Crystal record: Mn2Fe2Pt2CoNi (Pc)

This crystal was modelled from MnFePtNi (R3m; itself made from Ni3Fe by substitution) by making a 2 + 2 superlattice of Ni and Co (11-20) planes.

The DFT code relaxed the cell in PBEsol, with the DFT code's soft PAW datasets, plane waves to 420 eV, Gaussian smearing of 0.1 eV. A copy was also relaxed with the machine-learned potential MACE-MPA-0.

Computing times, on virtual CPUs of a shared Intel Xeon (Granite Rapids) server
Method | k-points | One run
PBEsol | 7×6×4 | 3.6 min on 16 CPUs
MACE-MPA-0 | n/a | under 1 s on 1 CPU
One run is the wall time to compute the 16-atom cell from scratch, at fixed geometry with those k-points, plus any analysis of its bands, orbitals and charges, which differs between methods.

The formation energy's elemental references include antiferromagnetic fcc Mn. The spins were started parallel, and another order may lie lower. The k-mesh alone can make changes of about 3% in the density of states, so its trend here is hardly resolved. A review of the runs doubts the density of states, as the average over energy may be far from the value at the Fermi level itself, and can even change the other way.

The crystal is monoclinic (Pc). Its primitive cell in fractional coordinates:
a, b, c = 4.613, 5.31, 8.344 Å; α, β, γ = 90°, 100.47°, 90°
Mn 0.7459 0.0003 0.2376
Mn 0.7462 0.4994 0.2366
Mn 0.2459 0.2497 0.2376
Mn 0.2462 0.7506 0.2366
Fe 0.9981 0.0017 0.9936
Fe 0.9986 0.4992 0.994
Fe 0.4981 0.2483 0.9936
Fe 0.4986 0.7508 0.994
Co 0.256 0.9984 0.7705
Co 0.756 0.2516 0.7705
Ni 0.2547 0.501 0.7654
Ni 0.7547 0.749 0.7654
Pt 0.4998 0 0.5019
Pt 0.5006 0.5002 0.5004
Pt 0.9998 0.25 0.5019
Pt 0.0006 0.7498 0.5004

At 0 K, MACE-MPA-0 finds no imaginary vibration in a supercell of 64 atoms. In PBEsol it is unstable against its elements.

Property | PBEsol | MACE-MPA-0
Formation energy (eV/atom) | 0.093 | 0.011
Spin moment per atom (μB) | 1.74 | n/a
Volume per atom (Å³) | 12.56 | 13.00
Bulk modulus (GPa) | n/a | 139

It has no band gap in PBEsol.